Relaxed structures: NbWCN

The amount of Bi in NbWCN was varied, by putting it in place of one W atom in cells of 32 and 16 atoms. In each cell the atoms and the lattice relaxed.

Bi substituting for W in NbWCN (Pmm2), 12.5% Bi, relaxed in PBE (VASP):
{"group": "Fmm2", "cell": {"a": 11.623, "b": 11.943, "c": 10.266}, "sites": [["Bi", "4a", 0, 0, 0.6702], ["C", "8d", 0.1234, 0, 0.3293], ["C", "8d", 0.1372, 0, 0.8384], ["C", "16e", 0.1229, 0.2492, 0.3272], ["N", "16e", 0.1228, 0.1242, 0.0871], ["N", "16e", 0.1404, 0.1351, 0.5822], ["Nb", "8c", 0, 0.1257, 0.9163], ["Nb", "8c", 0, 0.1273, 0.4161], ["Nb", "16e", 0.2498, 0.1258, 0.9158], ["W", "4a", 0, 0, 0.1704], ["W", "8b", 0.25, 0.25, 0.1674], ["W", "8c", 0, 0.2466, 0.1692], ["W", "8d", 0.2457, 0, 0.1685]]}

Bi substituting for W in NbWCN (Pmm2), 25% Bi, relaxed in PBE (VASP):
{"group": "Fmm2", "cell": {"a": 6.053, "b": 11.755, "c": 10.33}, "sites": [["Bi", "4a", 0, 0, 0.9562], ["C", "8c", 0, 0.1221, 0.2967], ["C", "8c", 0, 0.1342, 0.7866], ["N", "16e", 0.2315, 0.1391, 0.5425], ["Nb", "8b", 0.25, 0.25, 0.209], ["Nb", "8d", 0.247, 0, 0.7096], ["W", "4a", 0, 0, 0.4533], ["W", "8c", 0, 0.248, 0.4584]]}

Bi substituting for W in NbWCN (Pmm2), 25% Bi, relaxed in r2SCAN (GPAW):
{"group": "Fmm2", "cell": {"a": 6.031, "b": 11.711, "c": 10.28}, "sites": [["Bi", "4a", 0, 0, 0.9558], ["C", "8c", 0, 0.1219, 0.2967], ["C", "8c", 0, 0.1342, 0.7876], ["N", "16e", 0.2316, 0.1394, 0.5423], ["Nb", "8b", 0.25, 0.25, 0.209], ["Nb", "8d", 0.247, 0, 0.7091], ["W", "4a", 0, 0, 0.4529], ["W", "8c", 0, 0.2478, 0.4587]]}
